Relaxed structures: Mg2CoSn

A uniaxial stress strained Mg2CoSn along [11-20]. Positive strain is tensile. Indices refer to the conventional cell of the ordered crystal (P63/mmc). The atoms and the rest of the lattice relaxed, so that the only stress is the imposed one.

Mg2CoSn (P63/mmc), relaxed in r2SCAN+rVV10:
{"group": "P6_3/mmc", "cell": {"a": 4.382, "c": 8.617}, "sites": [["Co", "2c", "1/3", "2/3", 0.25], ["Mg", "4f", "1/3", "2/3", 0.5763], ["Sn", "2b", 0, 0, 0.25]]}

Mg2CoSn (P63/mmc), relaxed in HSE06:
{"group": "P6_3/mmc", "cell": {"a": 4.384, "c": 8.576}, "sites": [["Co", "2c", "1/3", "2/3", 0.25], ["Mg", "4f", "1/3", "2/3", 0.5762], ["Sn", "2b", 0, 0, 0.25]]}

Mg2CoSn (P63/mmc), -2% uniaxial strain along [11-20], relaxed in r2SCAN:
{"group": "Cmcm", "cell": {"a": 4.304, "b": 7.682, "c": 8.686}, "sites": [["Co", "4c", 0, 0.3268, 0.25], ["Mg", "8f", 0, 0.3346, 0.5768], ["Sn", "4c", 0, 0.0039, 0.75]]}

Mg2CoSn (P63/mmc), -2% uniaxial strain along [11-20], relaxed in PBEsol:
{"group": "Cmcm", "cell": {"a": 4.295, "b": 7.671, "c": 8.614}, "sites": [["Co", "4c", 0, 0.3265, 0.25], ["Mg", "8f", 0, 0.3348, 0.5758], ["Sn", "4c", 0, 0.0041, 0.75]]}

Mg2CoSn (P63/mmc), -2% uniaxial strain along [11-20], relaxed in r2SCAN+rVV10:
{"group": "Cmcm", "cell": {"a": 4.294, "b": 7.666, "c": 8.644}, "sites": [["Co", "4c", 0, 0.3268, 0.25], ["Mg", "8f", 0, 0.3347, 0.5765], ["Sn", "4c", 0, 0.004, 0.75]]}

Mg2CoSn (P63/mmc), -2% uniaxial strain along [11-20], relaxed in HSE06:
{"group": "Cmcm", "cell": {"a": 4.296, "b": 7.693, "c": 8.6}, "sites": [["Co", "4c", 0, 0.3254, 0.25], ["Mg", "8f", 0, 0.3349, 0.5762], ["Sn", "4c", 0, 0.0044, 0.75]]}

Mg2CoSn (P63/mmc), -1% uniaxial strain along [11-20], relaxed in r2SCAN:
{"group": "Cmcm", "cell": {"a": 4.347, "b": 7.641, "c": 8.673}, "sites": [["Co", "4c", 0, 0.3302, 0.25], ["Mg", "8f", 0, 0.334, 0.5767], ["Sn", "4c", 0, 0.0019, 0.75]]}

Mg2CoSn (P63/mmc), -1% uniaxial strain along [11-20], relaxed in PBEsol:
{"group": "Cmcm", "cell": {"a": 4.339, "b": 7.628, "c": 8.601}, "sites": [["Co", "4c", 0, 0.33, 0.25], ["Mg", "8f", 0, 0.334, 0.5758], ["Sn", "4c", 0, 0.002, 0.75]]}

Mg2CoSn (P63/mmc), -1% uniaxial strain along [11-20], relaxed in r2SCAN+rVV10:
{"group": "Cmcm", "cell": {"a": 4.338, "b": 7.625, "c": 8.631}, "sites": [["Co", "4c", 0, 0.3302, 0.25], ["Mg", "8f", 0, 0.334, 0.5764], ["Sn", "4c", 0, 0.0019, 0.75]]}

Mg2CoSn (P63/mmc), -1% uniaxial strain along [11-20], relaxed in HSE06:
{"group": "Cmcm", "cell": {"a": 4.34, "b": 7.641, "c": 8.588}, "sites": [["Co", "4c", 0, 0.3295, 0.25], ["Mg", "8f", 0, 0.3341, 0.5762], ["Sn", "4c", 0, 0.0022, 0.75]]}

Mg2CoSn (P63/mmc), +1% uniaxial strain along [11-20], relaxed in r2SCAN:
{"group": "Cmcm", "cell": {"a": 4.435, "b": 7.574, "c": 8.642}, "sites": [["Co", "4c", 0, 0.3363, 0.75], ["Mg", "8f", 0, 0.3327, 0.0764], ["Sn", "4c", 0, 0.0019, 0.75]]}

Mg2CoSn (P63/mmc), +1% uniaxial strain along [11-20], relaxed in PBEsol:
{"group": "Cmcm", "cell": {"a": 4.426, "b": 7.558, "c": 8.57}, "sites": [["Co", "4c", 0, 0.3365, 0.75], ["Mg", "8f", 0, 0.3326, 0.0755], ["Sn", "4c", 0, 0.0019, 0.75]]}

Mg2CoSn (P63/mmc), +1% uniaxial strain along [11-20], relaxed in r2SCAN+rVV10:
{"group": "Cmcm", "cell": {"a": 4.426, "b": 7.558, "c": 8.601}, "sites": [["Co", "4c", 0, 0.3363, 0.75], ["Mg", "8f", 0, 0.3327, 0.0761], ["Sn", "4c", 0, 0.0019, 0.75]]}

Mg2CoSn (P63/mmc), +1% uniaxial strain along [11-20], relaxed in HSE06:
{"group": "Cmcm", "cell": {"a": 4.428, "b": 7.553, "c": 8.564}, "sites": [["Co", "4c", 0, 0.3368, 0.75], ["Mg", "8f", 0, 0.3326, 0.076], ["Sn", "4c", 0, 0.0021, 0.75]]}

Mg2CoSn (P63/mmc), +2% uniaxial strain along [11-20], relaxed in r2SCAN:
{"group": "Cmcm", "cell": {"a": 4.479, "b": 7.546, "c": 8.624}, "sites": [["Co", "4c", 0, 0.3391, 0.75], ["Mg", "8f", 0, 0.332, 0.0762], ["Sn", "4c", 0, 0.0037, 0.75]]}

Mg2CoSn (P63/mmc), +2% uniaxial strain along [11-20], relaxed in PBEsol:
{"group": "Cmcm", "cell": {"a": 4.47, "b": 7.53, "c": 8.552}, "sites": [["Co", "4c", 0, 0.3394, 0.75], ["Mg", "8f", 0, 0.3319, 0.0753], ["Sn", "4c", 0, 0.0038, 0.75]]}

Mg2CoSn (P63/mmc), +2% uniaxial strain along [11-20], relaxed in r2SCAN+rVV10:
{"group": "Cmcm", "cell": {"a": 4.47, "b": 7.53, "c": 8.584}, "sites": [["Co", "4c", 0, 0.3391, 0.75], ["Mg", "8f", 0, 0.332, 0.076], ["Sn", "4c", 0, 0.0037, 0.75]]}

Mg2CoSn (P63/mmc), +2% uniaxial strain along [11-20], relaxed in HSE06:
{"group": "Cmcm", "cell": {"a": 4.472, "b": 7.518, "c": 8.55}, "sites": [["Co", "4c", 0, 0.34, 0.75], ["Mg", "8f", 0, 0.3319, 0.0758], ["Sn", "4c", 0, 0.0042, 0.75]]}

Mg2CoSn (P63/mmc), +2% uniaxial strain along [11-20], other dimensions held, relaxed in r2SCAN:
{"group": "Cmcm", "cell": {"a": 4.479, "b": 7.606, "c": 8.658}, "sites": [["Co", "4c", 0, 0.3375, 0.75], ["Mg", "8f", 0, 0.3324, 0.0764], ["Sn", "4c", 0, 0.0027, 0.75]]}

Mg2CoSn (P63/mmc), +2% uniaxial strain along [11-20], other dimensions held, relaxed in PBEsol:
{"group": "Cmcm", "cell": {"a": 4.47, "b": 7.591, "c": 8.587}, "sites": [["Co", "4c", 0, 0.3377, 0.75], ["Mg", "8f", 0, 0.3324, 0.0755], ["Sn", "4c", 0, 0.0028, 0.75]]}

Mg2CoSn (P63/mmc), +2% uniaxial strain along [11-20], other dimensions held, relaxed in r2SCAN+rVV10:
{"group": "Cmcm", "cell": {"a": 4.47, "b": 7.59, "c": 8.617}, "sites": [["Co", "4c", 0, 0.3375, 0.75], ["Mg", "8f", 0, 0.3324, 0.0761], ["Sn", "4c", 0, 0.0027, 0.75]]}

Mg2CoSn (P63/mmc), +2% uniaxial strain along [11-20], other dimensions held, relaxed in HSE06:
{"group": "Cmcm", "cell": {"a": 4.472, "b": 7.594, "c": 8.576}, "sites": [["Co", "4c", 0, 0.3378, 0.75], ["Mg", "8f", 0, 0.3324, 0.076], ["Sn", "4c", 0, 0.0029, 0.75]]}
